Relaxed structures: Hf3Ta2Ga3

In Hf3Ta2Ga3, one Ga atom in 12 was replaced by Si or Ge. All runs used one cell of 32 atoms, in which the atoms and the lattice relaxed.

Hf3Ta2Ga3 (P63/mcm), relaxed in r2SCAN:
{"group": "P6_3/mcm", "cell": {"a": 7.878, "c": 5.432}, "sites": [["Ga", "6g", 0, 0.3958, 0.75], ["Hf", "6g", 0, 0.2473, 0.25], ["Ta", "4d", "1/3", "2/3", 0]]}

Hf3Ta2Ga3 (P63/mcm), relaxed in PBEsol:
{"group": "P6_3/mcm", "cell": {"a": 7.83, "c": 5.395}, "sites": [["Ga", "6g", 0, 0.3966, 0.75], ["Hf", "6g", 0, 0.2464, 0.25], ["Ta", "4d", "1/3", "2/3", 0]]}

Hf3Ta2Ga3 (P63/mcm), relaxed in HSE06:
{"group": "P6_3/mcm", "cell": {"a": 7.897, "c": 5.447}, "sites": [["Ga", "6g", 0, 0.3959, 0.75], ["Hf", "6g", 0, 0.2473, 0.25], ["Ta", "4d", "1/3", "2/3", 0]]}

Hf3Ta2Ga3 (P63/mcm), relaxed in HISS:
{"group": "P6_3/mcm", "cell": {"a": 7.873, "c": 5.437}, "sites": [["Ga", "6g", 0, 0.3956, 0.75], ["Hf", "6g", 0, 0.2477, 0.25], ["Ta", "4d", "1/3", "2/3", 0]]}

Si substituting for Ga in Hf3Ta2Ga3 (P63/mcm), 1 in 12, relaxed in r2SCAN:
{"group": "Amm2", "cell": {"a": 10.848, "b": 13.62, "c": 7.872}, "sites": [["Ga", "2a", 0, 0, 0.6041], ["Ga", "4c", 0.2486, 0, 0.395], ["Ga", "4d", 0, 0.198, 0.1984], ["Ga", "4e", 0.5, 0.1981, 0.1975], ["Ga", "8f", 0.2505, 0.1986, 0.8023], ["Hf", "2a", 0, 0, 0.2483], ["Hf", "2b", 0.5, 0, 0.2516], ["Hf", "4c", 0.2527, 0, 0.75], ["Hf", "4d", 0, 0.1237, 0.8761], ["Hf", "4e", 0.5, 0.1233, 0.8743], ["Hf", "8f", 0.2503, 0.124, 0.1234], ["Si", "2b", 0.5, 0, 0.605], ["Ta", "8f", 0.1252, 0.1668, 0.5005], ["Ta", "8f", 0.3755, 0.1648, 0.5009]]}

Si substituting for Ga in Hf3Ta2Ga3 (P63/mcm), 1 in 12, relaxed in PBEsol:
{"group": "Amm2", "cell": {"a": 10.771, "b": 13.539, "c": 7.826}, "sites": [["Ga", "2b", 0.5, 0, 0.6036], ["Ga", "4c", 0.2513, 0, 0.3956], ["Ga", "4d", 0, 0.1984, 0.1978], ["Ga", "4e", 0.5, 0.1983, 0.1987], ["Ga", "8f", 0.2495, 0.1989, 0.802], ["Hf", "2a", 0, 0, 0.251], ["Hf", "2b", 0.5, 0, 0.2474], ["Hf", "4c", 0.2474, 0, 0.7509], ["Hf", "4d", 0, 0.1229, 0.8748], ["Hf", "4e", 0.5, 0.1233, 0.8766], ["Hf", "8f", 0.2497, 0.1236, 0.1229], ["Si", "2a", 0, 0, 0.6044], ["Ta", "8f", 0.1246, 0.1649, 0.5008], ["Ta", "8f", 0.3749, 0.1668, 0.5005]]}

Si substituting for Ga in Hf3Ta2Ga3 (P63/mcm), 1 in 12, relaxed in HSE06:
{"group": "Amm2", "cell": {"a": 10.877, "b": 13.651, "c": 7.889}, "sites": [["Ga", "2b", 0.5, 0, 0.6039], ["Ga", "4c", 0.2515, 0, 0.3952], ["Ga", "4d", 0, 0.1982, 0.1975], ["Ga", "4e", 0.5, 0.198, 0.1984], ["Ga", "8f", 0.2495, 0.1987, 0.8023], ["Hf", "2a", 0, 0, 0.2516], ["Hf", "2b", 0.5, 0, 0.2483], ["Hf", "4c", 0.2474, 0, 0.7498], ["Hf", "4d", 0, 0.1233, 0.8742], ["Hf", "4e", 0.5, 0.1239, 0.8759], ["Hf", "8f", 0.2497, 0.1241, 0.1235], ["Si", "2a", 0, 0, 0.6049], ["Ta", "8f", 0.1245, 0.1647, 0.501], ["Ta", "8f", 0.3748, 0.1668, 0.5005]]}

Ge substituting for Ga in Hf3Ta2Ga3 (P63/mcm), 1 in 12, relaxed in r2SCAN:
{"group": "Amm2", "cell": {"a": 10.858, "b": 13.636, "c": 7.879}, "sites": [["Ga", "2b", 0.5, 0, 0.6037], ["Ga", "4c", 0.2517, 0, 0.3948], ["Ga", "4d", 0, 0.1982, 0.1986], ["Ga", "4e", 0.5, 0.1979, 0.1981], ["Ga", "8f", 0.2497, 0.1982, 0.802], ["Ge", "2a", 0, 0, 0.6062], ["Hf", "2a", 0, 0, 0.2496], ["Hf", "2b", 0.5, 0, 0.2477], ["Hf", "4c", 0.2498, 0, 0.7505], ["Hf", "4d", 0, 0.1246, 0.8768], ["Hf", "4e", 0.5, 0.1239, 0.8758], ["Hf", "8f", 0.2496, 0.1241, 0.1235], ["Ta", "8f", 0.1252, 0.1662, 0.5002], ["Ta", "8f", 0.3749, 0.1668, 0.5002]]}

Ge substituting for Ga in Hf3Ta2Ga3 (P63/mcm), 1 in 12, relaxed in PBEsol:
{"group": "Amm2", "cell": {"a": 10.781, "b": 13.553, "c": 7.833}, "sites": [["Ga", "2b", 0.5, 0, 0.6032], ["Ga", "4c", 0.2516, 0, 0.3954], ["Ga", "4d", 0, 0.1985, 0.1988], ["Ga", "4e", 0.5, 0.1982, 0.1984], ["Ga", "8f", 0.2497, 0.1985, 0.8017], ["Ge", "2a", 0, 0, 0.6054], ["Hf", "2a", 0, 0, 0.2491], ["Hf", "2b", 0.5, 0, 0.247], ["Hf", "4c", 0.2496, 0, 0.7512], ["Hf", "4d", 0, 0.1241, 0.8772], ["Hf", "4e", 0.5, 0.1234, 0.8763], ["Hf", "8f", 0.2496, 0.1237, 0.1231], ["Ta", "8f", 0.1252, 0.1662, 0.5002], ["Ta", "8f", 0.375, 0.1669, 0.5002]]}

Ge substituting for Ga in Hf3Ta2Ga3 (P63/mcm), 1 in 12, relaxed in HSE06:
{"group": "Amm2", "cell": {"a": 10.886, "b": 13.667, "c": 7.896}, "sites": [["Ga", "2b", 0.5, 0, 0.6036], ["Ga", "4c", 0.2516, 0, 0.395], ["Ga", "4d", 0, 0.1983, 0.1985], ["Ga", "4e", 0.5, 0.198, 0.1982], ["Ga", "8f", 0.2497, 0.1983, 0.802], ["Ge", "2a", 0, 0, 0.6058], ["Hf", "2a", 0, 0, 0.2495], ["Hf", "2b", 0.5, 0, 0.2479], ["Hf", "4c", 0.2497, 0, 0.7502], ["Hf", "4d", 0, 0.1246, 0.8766], ["Hf", "4e", 0.5, 0.124, 0.8756], ["Hf", "8f", 0.2497, 0.1242, 0.1237], ["Ta", "8f", 0.1251, 0.166, 0.5003], ["Ta", "8f", 0.3749, 0.1668, 0.5003]]}

Ge substituting for Ga in Hf3Ta2Ga3 (P63/mcm), 1 in 12, relaxed in HISS:
{"group": "Amm2", "cell": {"a": 10.866, "b": 13.622, "c": 7.87}, "sites": [["Ga", "2b", 0.5, 0, 0.6037], ["Ga", "4c", 0.2516, 0, 0.395], ["Ga", "4d", 0, 0.1982, 0.1985], ["Ga", "4e", 0.5, 0.1979, 0.1981], ["Ga", "8f", 0.2496, 0.1983, 0.802], ["Ge", "2a", 0, 0, 0.6058], ["Hf", "2a", 0, 0, 0.2495], ["Hf", "2b", 0.5, 0, 0.2482], ["Hf", "4c", 0.2497, 0, 0.75], ["Hf", "4d", 0, 0.1247, 0.8764], ["Hf", "4e", 0.5, 0.1242, 0.8756], ["Hf", "8f", 0.2497, 0.1243, 0.1238], ["Ta", "8f", 0.125, 0.166, 0.5004], ["Ta", "8f", 0.3749, 0.1668, 0.5002]]}
